Relaxed structures from a DFT study of Sn on Pb's site in PbS (Fm-3m)

They can include metastable forms and reference structures, such as a clean host or a free molecule. Learned potentials proposed many of the starting structures, and made any amorphous part.

A periodic cell (63 Pb, 64 S and 1 Sn atoms), relaxed in r2SCAN+rVV10:
128
Lattice="-11.8838 0 11.8838 0 11.8838 11.8838 -11.8838 11.8838 0" pbc="T T T"
Pb -2.933 2.962 0.033
Pb -5.909 5.944 0.035
Pb -8.887 8.912 0.033
S -11.856 11.889 2.904
Pb -5.912 2.977 3.003
S -2.943 2.975 2.999
Pb -8.878 5.942 3.005
S -5.911 5.947 3.001
Pb -11.849 8.912 2.995
S -8.881 8.915 3.002
Pb -14.823 11.889 2.989
Pb -8.879 2.977 5.971
S -5.91 2.975 5.972
Pb -11.848 5.943 5.974
S -8.882 5.947 5.972
Pb -5.908 5.947 5.974
S -2.938 5.949 5.972
Pb -14.82 8.918 5.972
S -11.852 8.918 5.968
Pb -8.877 8.915 5.977
S -5.909 8.918 5.974
Pb -17.793 11.89 5.973
S -14.829 11.889 5.959
Pb -11.846 11.889 5.978
S -8.889 11.889 5.967
Pb -14.821 14.86 5.973
S -11.852 14.858 5.97
Pb -11.85 2.962 8.949
S -8.883 2.976 8.94
Pb -14.819 5.943 8.947
S -11.854 5.942 8.939
Pb -8.88 5.948 8.944
S -5.911 5.949 8.944
Pb -17.794 8.918 8.947
S -14.825 8.916 8.941
Pb -11.851 8.914 8.944
S -8.882 8.918 8.943
Pb -5.906 8.921 8.948
S -2.939 8.921 8.944
Pb -20.778 11.889 8.943
S -17.807 11.889 8.937
Pb -14.823 11.888 8.943
S -11.864 11.888 8.9
Pb -8.876 11.888 8.949
S -5.915 11.889 8.936
Pb -17.793 14.86 8.945
S -14.825 14.861 8.942
Pb -11.851 14.863 8.946
S -8.882 14.86 8.943
Pb -5.908 14.856 8.946
Pb -14.818 17.834 8.948
S -11.854 17.834 8.939
S -11.852 2.918 11.915
S -14.828 5.942 11.913
Pb -11.849 5.942 11.917
S -8.889 5.947 11.913
S -17.798 8.918 11.914
Pb -14.822 8.914 11.915
S -11.857 8.901 11.91
Pb -8.88 8.92 11.915
S -5.911 8.918 11.914
S -20.861 11.89 11.911
Pb -17.788 11.889 11.921
S -14.866 11.888 11.903
Pb -11.849 11.889 11.917
S -8.911 11.887 11.906
Pb -5.886 11.889 11.914
S -2.948 11.889 11.909
Pb -20.762 14.867 11.918
S -17.797 14.858 11.914
Pb -14.82 14.863 11.915
S -11.858 14.858 11.909
Pb -8.883 14.857 11.915
S -5.912 14.859 11.914
Pb -17.789 17.836 11.919
S -14.828 17.834 11.912
Pb -11.85 17.848 11.916
S -8.888 17.829 11.913
Pb -14.81 20.816 11.916
S -11.852 20.829 11.914
Sn -23.693 11.906 11.958
Pb -14.822 5.948 14.886
S -11.854 5.947 14.878
Pb -17.79 8.915 14.889
S -14.824 8.918 14.884
Pb -11.851 8.92 14.886
S -8.883 8.919 14.883
Pb -20.755 11.888 14.895
S -17.8 11.889 14.878
Pb -14.818 11.888 14.89
S -11.861 11.887 14.855
Pb -8.882 11.888 14.884
S -5.918 11.889 14.876
Pb -23.733 14.867 14.888
S -20.764 14.862 14.886
Pb -17.789 14.863 14.89
S -14.823 14.86 14.884
Pb -11.851 14.856 14.883
S -8.884 14.858 14.883
Pb -20.761 17.835 14.889
S -17.795 17.831 14.885
Pb -14.822 17.83 14.885
S -11.854 17.829 14.878
Pb -17.795 20.801 14.885
S -14.826 20.802 14.882
S -8.891 11.889 17.848
Pb -14.818 8.922 17.86
S -11.853 8.918 17.856
Pb -17.784 11.889 17.866
S -14.83 11.889 17.851
Pb -11.852 11.889 17.881
Pb -20.76 14.863 17.861
S -17.793 14.86 17.857
Pb -14.82 14.856 17.858
S -11.853 14.859 17.854
Pb -23.731 17.836 17.861
S -20.765 17.831 17.856
Pb -17.792 17.831 17.858
S -14.822 17.829 17.855
Pb -20.765 20.801 17.856
S -17.794 20.803 17.856
Pb -14.805 11.888 20.844
S -11.858 11.889 20.817
S -14.823 14.856 20.827
Pb -20.765 17.83 20.829
S -17.795 17.83 20.828
Pb -23.734 20.816 20.84
S -20.768 20.802 20.824

A periodic cell (26 Pb, 27 S and 1 Sn atoms, charge +1, atomic moments summing to 0.7 μB), relaxed in r2SCAN+rVV10:
54
Lattice="8.9129 0 -8.9129 0 8.9129 -8.9129 8.9129 8.9129 0" pbc="T T T"
Pb 11.861 8.942 -14.898
S 8.966 8.954 -14.891
Pb 14.836 11.913 -14.895
S 14.913 14.903 -14.852
S 11.929 11.916 -14.842
Pb 8.874 8.931 -11.992
Pb 14.796 8.938 -11.963
S 8.942 5.99 -11.851
S 5.984 8.941 -11.864
Pb 11.866 11.914 -11.928
S 14.894 11.909 -11.871
Pb 17.802 11.929 -11.929
S 11.914 14.903 -11.85
Pb 14.817 14.862 -11.944
S 11.898 8.951 -11.824
S 8.943 11.896 -11.85
Pb 8.883 5.891 -8.964
Pb 5.867 8.934 -8.974
Pb 8.89 11.939 -8.955
Pb 14.832 11.932 -8.957
Pb 11.866 14.881 -8.96
S 8.95 2.895 -8.898
Pb 11.866 2.998 -8.95
S 5.989 5.989 -8.905
S 11.909 6 -8.883
Pb 11.853 8.938 -8.945
S 15.097 8.94 -8.926
S 2.959 8.956 -8.884
S 8.983 8.985 -8.863
S 5.998 11.892 -8.906
S 11.913 11.913 -8.888
S 8.948 15.094 -8.901
Pb 8.899 3.003 -5.983
Pb 5.92 5.955 -5.988
Pb 11.867 5.962 -5.976
S 6.027 8.947 -5.952
Pb 8.901 8.941 -5.99
Pb 14.831 8.943 -5.984
Pb 11.876 11.914 -5.968
Pb 8.893 14.873 -5.982
S 5.997 3 -5.94
S 3.02 5.991 -5.92
S 8.963 6.007 -5.936
S 11.944 8.95 -5.907
S 8.959 11.91 -5.935
Pb 5.912 3.002 -3.024
Pb 8.884 5.936 -3.031
Pb 2.941 5.959 -3.017
S 5.98 5.98 -2.956
Pb 11.859 8.936 -3.015
S 2.998 2.999 -2.939
S 8.925 8.942 -2.752
Pb 5.905 5.934 -0.055
Sn 8.844 8.916 -0.097

A periodic cell (PbS), relaxed in HSE06:
{"group": "Fm-3m", "cell": {"a": 5.942}, "sites": [["Pb", "4a", 0, 0, 0], ["S", "4b", 0, 0, 0.5]]}

A periodic cell (26 Pb, 27 S and 1 Sn atoms, charge +2), relaxed in HSE06:
54
Lattice="8.9129 0 -8.9129 0 8.9129 -8.9129 8.9129 8.9129 0" pbc="T T T"
S 8.934 8.912 -15.204
Pb 5.942 8.913 -14.851
S 11.894 11.871 -14.853
Pb 14.859 11.893 -14.854
S 14.882 14.869 -14.895
Pb 11.906 14.842 -14.838
Pb 8.909 2.98 -11.884
S 8.894 5.974 -11.868
Pb 2.982 8.913 -11.892
S 5.946 8.91 -11.885
Pb 8.897 8.915 -11.885
S 8.896 11.843 -11.862
Pb 11.891 11.893 -11.886
S 14.848 11.865 -11.899
Pb 8.908 14.846 -11.886
Pb 14.839 14.836 -11.904
S 11.85 14.87 -11.862
S 11.829 8.912 -11.841
S 8.916 2.577 -8.918
Pb 5.95 2.981 -8.923
Pb 11.887 2.984 -8.907
Pb 2.976 5.934 -8.909
S 5.966 5.975 -8.939
Pb 8.917 5.974 -8.913
S 11.852 5.982 -8.903
S 2.626 8.911 -8.901
Pb 5.942 8.913 -8.935
S 8.916 8.914 -8.918
Pb 11.903 8.919 -8.892
S 15.195 8.908 -8.942
S 5.972 11.84 -8.937
S 11.858 11.845 -8.899
Pb 8.922 11.876 -8.91
Pb 5.948 14.845 -8.924
S 8.91 15.243 -8.927
S 5.973 2.953 -5.98
S 8.927 5.981 -5.981
S 5.995 8.911 -6.001
S 11.877 8.916 -5.959
S 8.932 11.846 -5.975
Pb 2.996 2.993 -5.924
Pb 8.927 2.985 -5.945
Pb 0.013 5.934 -5.944
Pb 5.945 5.935 -5.942
S 2.978 5.957 -5.944
Pb 3.004 8.915 -5.915
Pb 8.941 8.918 -5.933
Pb 5.93 2.986 -2.989
Pb 2.978 5.936 -2.976
S 5.932 5.953 -2.99
Pb 5.919 8.912 -3.002
S 2.94 2.954 -2.947
S 8.891 8.907 -2.641
Sn 8.915 8.913 -0.005

A periodic cell (26 Pb, 27 S and 1 Sn atoms, charge +1, net moment 1 μB), relaxed in HSE06:
54
Lattice="8.9129 0 -8.9129 0 8.9129 -8.9129 8.9129 8.9129 0" pbc="T T T"
S 8.93 8.92 -15.082
Pb 5.953 8.923 -14.851
S 11.887 11.88 -14.868
S 14.867 14.872 -14.893
Pb 11.908 14.852 -14.844
Pb 8.92 2.98 -11.878
S 8.898 5.968 -11.894
S 5.933 8.918 -11.908
Pb 8.915 8.92 -11.872
S 11.836 8.92 -11.866
S 8.903 11.863 -11.884
Pb 11.892 11.893 -11.884
S 14.848 11.879 -11.904
Pb 8.919 14.858 -11.883
S 11.863 14.872 -11.887
Pb 14.858 14.851 -11.895
S 8.914 2.808 -8.925
Pb 5.96 2.981 -8.919
Pb 11.886 2.989 -8.909
Pb 2.983 5.937 -8.906
Pb 8.924 5.897 -8.915
S 5.949 5.971 -8.943
S 11.865 5.974 -8.923
Sn 0.028 8.903 -8.89
S 2.765 8.921 -8.912
Pb 5.96 8.918 -8.925
S 8.902 8.944 -8.946
Pb 11.931 8.922 -8.902
S 15.007 8.919 -8.947
S 5.959 11.864 -8.938
Pb 8.926 11.894 -8.916
S 11.874 11.868 -8.92
Pb 5.956 14.856 -8.921
S 8.908 15.105 -8.932
S 5.958 2.968 -5.975
Pb 8.929 2.99 -5.951
S 2.971 5.955 -5.958
S 8.92 5.971 -5.977
S 5.975 8.919 -6.003
S 11.88 8.917 -5.961
S 8.924 11.869 -5.969
Pb 2.997 2.993 -5.93
Pb 0.019 5.937 -5.941
Pb 5.955 5.942 -5.943
Pb 3.005 8.922 -5.923
Pb 8.938 8.922 -5.903
Pb 5.954 11.894 -5.944
Pb 2.984 0.01 -2.973
S 2.956 2.969 -2.972
Pb 5.943 2.986 -2.985
Pb 2.982 5.943 -2.971
S 5.931 5.956 -2.996
Pb 5.949 8.919 -2.978
S 8.89 8.917 -2.851

A periodic cell (26 Pb, 27 S and 1 Sn atoms), relaxed in HSE06:
54
Lattice="8.9129 0 -8.9129 0 8.9129 -8.9129 8.9129 8.9129 0" pbc="T T T"
Sn 8.922 8.922 -17.813
S 8.911 8.912 -14.915
S 11.886 11.88 -14.863
S 14.858 14.857 -14.865
Pb 5.95 5.946 -11.879
S 8.911 5.941 -11.895
S 5.945 8.911 -11.893
Pb 8.919 8.915 -11.885
S 11.884 8.915 -11.889
Pb 5.949 11.883 -11.888
S 8.916 11.876 -11.892
Pb 11.888 11.888 -11.887
S 14.856 11.882 -11.892
Pb 8.918 14.862 -11.876
S 11.879 14.859 -11.892
S 8.914 2.899 -8.919
Pb 5.951 2.968 -8.919
Pb 11.879 2.971 -8.913
S 5.942 5.947 -8.924
Pb 8.922 5.94 -8.909
S 11.882 5.94 -8.922
Pb 2.969 5.952 -8.91
S 2.923 8.913 -8.925
Pb 5.938 8.918 -8.912
S 8.908 8.897 -8.93
Pb 11.893 8.915 -8.915
S 14.894 8.913 -8.915
S 5.943 11.881 -8.922
Pb 8.914 11.892 -8.918
S 11.888 11.878 -8.921
Pb 5.95 14.861 -8.91
S 8.911 14.892 -8.921
S 5.946 2.971 -5.95
Pb 8.912 2.973 -5.952
S 2.97 5.938 -5.951
S 8.915 5.943 -5.955
Pb 2.973 8.918 -5.954
S 5.946 8.915 -5.955
Pb 5.948 0.002 -5.945
Pb 2.973 2.974 -5.945
Pb 0.006 5.949 -5.944
Pb 5.947 5.947 -5.943
Pb 11.893 5.95 -5.943
Pb 8.915 8.916 -5.933
S 11.881 8.908 -5.947
Pb 5.944 11.887 -5.945
S 8.918 11.878 -5.948
Pb 2.967 0.004 -2.969
Pb 0.005 2.966 -2.969
S 2.976 2.969 -2.979
Pb 2.982 5.943 -2.968
S 5.942 5.943 -2.98
Pb 5.955 8.916 -2.962
S 8.918 8.911 -2.949

A periodic cell (PbS), relaxed in DD-RSH-CAM:
{"group": "Fm-3m", "cell": {"a": 5.942}, "sites": [["Pb", "4a", 0, 0, 0], ["S", "4b", 0, 0, 0.5]]}

A periodic cell (26 Pb, 27 S and 1 Sn atoms, charge +2), relaxed in DD-RSH-CAM:
54
Lattice="8.9129 0 -8.9129 0 8.9129 -8.9129 8.9129 8.9129 0" pbc="T T T"
S 8.939 8.913 -15.193
Pb 5.944 8.914 -14.853
S 11.894 11.869 -14.853
Pb 14.861 11.893 -14.856
S 14.884 14.871 -14.897
Pb 11.906 14.843 -14.839
Pb 8.908 2.982 -11.883
S 8.893 5.978 -11.868
Pb 2.98 8.913 -11.89
S 5.946 8.91 -11.885
Pb 8.896 8.914 -11.89
S 8.895 11.838 -11.861
Pb 11.889 11.893 -11.884
S 14.847 11.863 -11.899
Pb 8.906 14.843 -11.885
Pb 14.839 14.837 -11.904
S 11.849 14.873 -11.861
S 11.825 8.913 -11.837
S 8.917 2.586 -8.917
Pb 5.951 2.983 -8.924
Pb 11.887 2.987 -8.905
Pb 2.975 5.933 -8.907
S 5.967 5.98 -8.94
Pb 8.917 5.964 -8.914
S 11.852 5.987 -8.903
S 2.637 8.912 -8.897
Pb 5.937 8.913 -8.936
S 8.916 8.914 -8.918
Pb 11.909 8.919 -8.892
S 15.185 8.908 -8.947
S 5.973 11.834 -8.938
S 11.857 11.841 -8.898
Pb 8.922 11.887 -8.91
Pb 5.949 14.843 -8.926
S 8.91 15.233 -8.927
S 5.975 2.951 -5.981
S 8.928 5.985 -5.981
S 5.999 8.911 -6.005
S 11.876 8.916 -5.959
S 8.934 11.841 -5.975
Pb 2.997 2.992 -5.924
Pb 8.929 2.988 -5.945
Pb 0.015 5.933 -5.945
Pb 5.947 5.935 -5.945
S 2.979 5.959 -5.944
Pb 3.008 8.915 -5.911
Pb 8.942 8.918 -5.929
Pb 5.93 2.985 -2.989
Pb 2.975 5.936 -2.974
S 5.931 5.955 -2.991
Pb 5.915 8.911 -3.006
S 2.939 2.952 -2.945
S 8.886 8.908 -2.652
Sn 8.915 8.912 -0.005

A periodic cell (26 Pb, 27 S and 1 Sn atoms, charge +1, net moment 1 μB), relaxed in DD-RSH-CAM:
54
Lattice="8.9129 0 -8.9129 0 8.9129 -8.9129 8.9129 8.9129 0" pbc="T T T"
S 8.936 8.917 -15.039
Pb 5.956 8.917 -14.859
S 11.893 11.873 -14.863
S 14.865 14.876 -14.886
Pb 11.906 14.85 -14.846
Pb 8.914 2.981 -11.882
S 8.893 5.975 -11.897
S 5.934 8.912 -11.909
Pb 8.915 8.927 -11.875
S 11.839 8.923 -11.865
S 8.907 11.861 -11.884
Pb 11.89 11.902 -11.879
S 14.846 11.877 -11.912
Pb 8.924 14.848 -11.883
Pb 14.85 14.843 -11.897
S 11.866 14.877 -11.891
S 8.923 2.837 -8.924
Pb 5.959 2.987 -8.925
Pb 11.893 2.999 -8.908
Pb 8.925 5.895 -8.91
S 5.948 5.981 -8.948
S 11.87 5.981 -8.921
Sn 0.022 8.905 -8.892
S 2.806 8.921 -8.908
Pb 5.959 8.926 -8.921
S 8.906 8.946 -8.947
Pb 11.92 8.921 -8.904
S 14.973 8.912 -8.949
S 5.957 11.86 -8.935
Pb 8.918 11.906 -8.914
S 11.874 11.86 -8.918
Pb 5.954 14.841 -8.916
Pb 11.893 14.84 -8.91
S 8.908 15.076 -8.936
S 5.953 2.961 -5.966
S 2.97 5.957 -5.956
S 8.923 5.977 -5.968
S 5.973 8.923 -5.998
S 11.883 8.917 -5.959
Pb 5.961 11.9 -5.952
S 8.926 11.864 -5.965
Pb 2.987 2.996 -5.936
Pb 8.93 2.997 -5.95
Pb 5.958 5.943 -5.95
Pb 3.006 8.921 -5.923
Pb 8.934 8.924 -5.915
Pb 8.927 14.84 -5.949
Pb 2.977 0.005 -2.971
S 2.96 2.961 -2.977
Pb 5.947 2.987 -2.973
Pb 2.98 5.939 -2.967
S 5.936 5.963 -2.994
Pb 5.945 8.925 -2.982
S 8.891 8.911 -2.88

A periodic cell (26 Pb, 27 S and 1 Sn atoms), relaxed in DD-RSH-CAM:
54
Lattice="8.9129 0 -8.9129 0 8.9129 -8.9129 8.9129 8.9129 0" pbc="T T T"
Sn 8.922 8.922 -17.813
S 8.911 8.912 -14.915
S 11.886 11.88 -14.863
S 14.858 14.857 -14.865
Pb 5.95 5.946 -11.879
S 8.911 5.941 -11.895
S 5.945 8.911 -11.893
Pb 8.919 8.915 -11.885
S 11.884 8.915 -11.889
Pb 5.949 11.883 -11.888
S 8.916 11.876 -11.892
Pb 11.888 11.888 -11.887
S 14.856 11.882 -11.892
Pb 8.918 14.862 -11.876
S 11.879 14.859 -11.892
S 8.914 2.899 -8.919
Pb 5.951 2.968 -8.919
Pb 11.879 2.971 -8.913
S 5.942 5.947 -8.924
Pb 8.922 5.94 -8.909
S 11.882 5.94 -8.922
Pb 2.969 5.952 -8.91
S 2.923 8.913 -8.925
Pb 5.938 8.918 -8.912
S 8.908 8.897 -8.93
Pb 11.893 8.915 -8.915
S 14.894 8.913 -8.915
S 5.943 11.881 -8.922
Pb 8.914 11.892 -8.918
S 11.888 11.878 -8.921
Pb 5.95 14.861 -8.91
S 8.911 14.892 -8.921
S 5.946 2.971 -5.95
Pb 8.912 2.973 -5.952
S 2.97 5.938 -5.951
S 8.915 5.943 -5.955
Pb 2.973 8.918 -5.954
S 5.946 8.915 -5.955
Pb 5.948 0.002 -5.945
Pb 2.973 2.974 -5.945
Pb 0.006 5.949 -5.944
Pb 5.947 5.947 -5.943
Pb 11.893 5.95 -5.943
Pb 8.915 8.916 -5.933
S 11.881 8.908 -5.947
Pb 5.944 11.887 -5.945
S 8.918 11.878 -5.948
Pb 2.967 0.004 -2.969
Pb 0.005 2.966 -2.969
S 2.976 2.969 -2.979
Pb 2.982 5.943 -2.968
S 5.942 5.943 -2.98
Pb 5.955 8.916 -2.962
S 8.918 8.911 -2.949
